Relaxed structures: CaMg8Al4

One point defect at a time was put into CaMg8Al4: Mg vacancy (14-fold site); Al-on-Mg antisite (14-fold site); Mg vacancy (12-fold site). The perfect cell has 26 atoms. Its lattice was held, and the atoms relaxed.

CaMg8Al4 (C2/m), relaxed in r2SCAN:
{"group": "C2/m", "cell": {"a": 11.443, "b": 9.966, "c": 5.623, "beta": 119.43}, "sites": [["Al", "4e", 0.25, 0.25, 0], ["Al", "4f", 0.25, 0.25, 0.5], ["Ca", "2a", 0, 0, 0], ["Mg", "4g", 0, 0.3511, 0], ["Mg", "4h", 0, 0.2154, 0.5], ["Mg", "4i", 0.149, 0.5, 0.649], ["Mg", "4i", 0.2152, 0, 0.7154]]}

CaMg8Al4 (C2/m), relaxed in PBEsol:
{"group": "C2/m", "cell": {"a": 11.425, "b": 9.949, "c": 5.617, "beta": 119.45}, "sites": [["Al", "4e", 0.25, 0.25, 0], ["Al", "4f", 0.25, 0.25, 0.5], ["Ca", "2a", 0, 0, 0], ["Mg", "4g", 0, 0.3506, 0], ["Mg", "4h", 0, 0.2149, 0.5], ["Mg", "4i", 0.1495, 0.5, 0.6496], ["Mg", "4i", 0.2147, 0, 0.7148]]}

A neutral Mg vacancy (14-fold site) in CaMg8Al4 (C2/m), 26-atom cell, relaxed in r2SCAN:
25
Lattice="-4.9831 -4.9831 -2.8114 4.9831 -4.9831 -2.8114 -4.9831 -4.9831 8.4341" pbc="T T T"
Mg -2.183 -9.995 -2.829
Mg -0.005 -7.903 -2.827
Mg 1.295 -4.983 -2.811
Ca 4.966 -4.983 -2.811
Al -2.465 -7.517 -1.412
Al 2.487 -2.555 -1.422
Mg -2.745 -4.985 -0.099
Mg -3.485 -9.966 0
Mg -4.968 -7.085 -0.016
Mg 0.003 -6.499 0.028
Mg 0.011 -3.487 0.03
Al -2.465 -12.416 1.412
Al -2.488 -7.452 1.41
Al -2.511 -2.51 1.402
Mg -4.972 -11.462 2.781
Mg -2.183 -9.937 2.829
Mg -4.98 -8.45 2.783
Mg 0.015 -7.865 2.828
Ca -4.96 -4.983 2.811
Mg -1.481 -4.983 2.811
Al -2.496 -12.395 4.233
Al -2.511 -7.456 4.221
Al -2.488 -2.514 4.213
Mg -4.988 -7.047 5.639
Mg -2.745 -4.982 5.722

A neutral Mg vacancy (14-fold site) in CaMg8Al4 (C2/m), 26-atom cell, relaxed in PBEsol:
25
Lattice="-4.9747 -4.9747 -2.8085 4.9747 -4.9747 -2.8085 -4.9747 -4.9747 8.4254" pbc="T T T"
Mg -2.174 -9.982 -2.828
Mg -0.003 -7.898 -2.824
Mg 1.272 -4.975 -2.808
Ca 4.951 -4.975 -2.808
Al -2.463 -7.505 -1.417
Al 2.485 -2.55 -1.417
Mg -2.736 -4.977 -0.121
Mg -3.472 -9.949 0
Mg -4.96 -7.066 -0.016
Mg 0.004 -6.497 0.02
Mg 0.008 -3.478 0.021
Al -2.463 -12.394 1.417
Al -2.485 -7.437 1.407
Al -2.505 -2.51 1.398
Mg -4.966 -11.446 2.787
Mg -2.174 -9.916 2.828
Mg -4.971 -8.427 2.788
Mg 0.015 -7.858 2.825
Ca -4.948 -4.975 2.808
Mg -1.484 -4.975 2.808
Al -2.489 -12.374 4.226
Al -2.505 -7.439 4.219
Al -2.485 -2.512 4.21
Mg -4.977 -7.026 5.633
Mg -2.736 -4.972 5.738

A neutral Al-on-Mg antisite (14-fold site) in CaMg8Al4 (C2/m), 26-atom cell, relaxed in r2SCAN:
26
Lattice="-4.9831 -4.9831 -2.8114 4.9831 -4.9831 -2.8114 -4.9831 -4.9831 8.4341" pbc="T T T"
Mg -2.149 -9.956 -2.818
Mg -0.012 -7.797 -2.814
Ca -4.919 -4.983 -2.811
Al -1.517 -4.983 -2.811
Mg 1.394 -4.983 -2.811
Al 2.485 -7.473 -1.411
Al -2.486 -7.435 -1.419
Al -2.501 -2.524 -1.422
Mg -3.492 -9.966 0
Mg -4.981 -7.118 -0.002
Mg 0.011 -6.464 0.016
Mg -2.816 -4.978 -0.024
Mg 0.003 -3.489 0.012
Al -7.462 -7.478 1.416
Al -2.479 -7.471 1.395
Mg -4.98 -11.46 2.799
Mg -2.149 -9.977 2.818
Mg -4.972 -8.485 2.796
Mg 0.002 -7.832 2.813
Ca -4.979 -4.983 2.811
Mg -1.483 -4.983 2.811
Al -7.484 -12.425 4.234
Al -7.469 -7.514 4.231
Al -2.498 -7.476 4.222
Mg -4.995 -7.152 5.625
Mg -2.816 -4.988 5.646

A neutral Al-on-Mg antisite (14-fold site) in CaMg8Al4 (C2/m), 26-atom cell, relaxed in PBEsol:
26
Lattice="-4.9747 -4.9747 -2.8085 4.9747 -4.9747 -2.8085 -4.9747 -4.9747 8.4254" pbc="T T T"
Mg -2.14 -9.939 -2.817
Mg -0.011 -7.793 -2.811
Ca -4.904 -4.975 -2.808
Al -1.521 -4.975 -2.808
Mg 1.399 -4.975 -2.808
Al 2.481 -7.461 -1.409
Al -2.482 -7.425 -1.417
Al -2.496 -2.521 -1.421
Mg -3.481 -9.949 0
Mg -4.973 -7.101 -0.001
Mg 0.009 -6.46 0.013
Mg -2.817 -4.971 -0.021
Mg 0.002 -3.48 0.01
Al -7.451 -7.464 1.414
Al -2.476 -7.46 1.395
Mg -4.973 -11.444 2.798
Mg -2.14 -9.96 2.817
Mg -4.966 -8.464 2.795
Mg 0.002 -7.824 2.81
Ca -4.971 -4.975 2.808
Mg -1.486 -4.975 2.808
Al -7.471 -12.403 4.229
Al -7.457 -7.499 4.226
Al -2.494 -7.463 4.218
Mg -4.986 -7.131 5.619
Mg -2.817 -4.978 5.638

A neutral Mg vacancy (12-fold site) in CaMg8Al4 (C2/m), 26-atom cell, relaxed in r2SCAN:
25
Lattice="-4.9831 -4.9831 -2.8114 4.9831 -4.9831 -2.8114 -4.9831 -4.9831 8.4341" pbc="T T T"
Mg -2.148 -9.966 -2.811
Mg 0.003 -7.801 -2.822
Ca -4.961 -4.998 -2.776
Mg -1.476 -4.976 -2.806
Al -2.502 -12.442 -1.384
Al -2.477 -7.497 -1.39
Al 2.506 -7.452 -1.421
Mg -4.981 -7.148 0.01
Mg 0.001 -6.48 0.037
Mg -2.833 -4.983 0
Mg 0.001 -3.486 -0.037
Mg -3.475 -9.987 0.068
Al -2.517 -12.455 1.427
Al -2.497 -7.491 1.44
Mg -4.983 -11.467 2.778
Mg -4.983 -8.465 2.845
Mg -0.059 -8.013 2.826
Ca -4.961 -4.968 2.776
Mg -1.476 -4.99 2.806
Al -2.497 -12.442 4.183
Al -2.517 -7.477 4.196
Mg -3.475 -9.946 5.554
Mg -5.042 -6.937 5.608
Mg -2.787 -4.983 5.623
Al -2.502 -7.49 7.006

A neutral Mg vacancy (12-fold site) in CaMg8Al4 (C2/m), 26-atom cell, relaxed in PBEsol:
25
Lattice="-4.9747 -4.9747 -2.8085 4.9747 -4.9747 -2.8085 -4.9747 -4.9747 8.4254" pbc="T T T"
Mg -2.147 -9.949 -2.808
Mg -0.001 -7.79 -2.82
Ca -4.943 -4.993 -2.757
Mg -1.47 -4.96 -2.797
Al -2.507 -12.425 -1.382
Al -2.479 -7.481 -1.392
Al 2.495 -7.443 -1.416
Mg -4.976 -7.134 0.011
Mg -0.004 -6.476 0.046
Mg -2.834 -4.975 0
Mg -0.004 -3.473 -0.046
Mg -3.453 -9.972 0.093
Al -2.516 -12.436 1.422
Al -2.494 -7.481 1.438
Mg -4.966 -11.453 2.766
Mg -0.079 -8.076 2.825
Ca -4.943 -4.957 2.757
Mg -1.47 -4.989 2.797
Mg -4.966 -8.446 2.851
Al -2.494 -12.418 4.179
Al -2.516 -7.462 4.195
Mg -3.453 -9.927 5.523
Mg -5.054 -6.848 5.6
Mg -2.759 -4.975 5.617
Al -2.507 -7.474 6.999
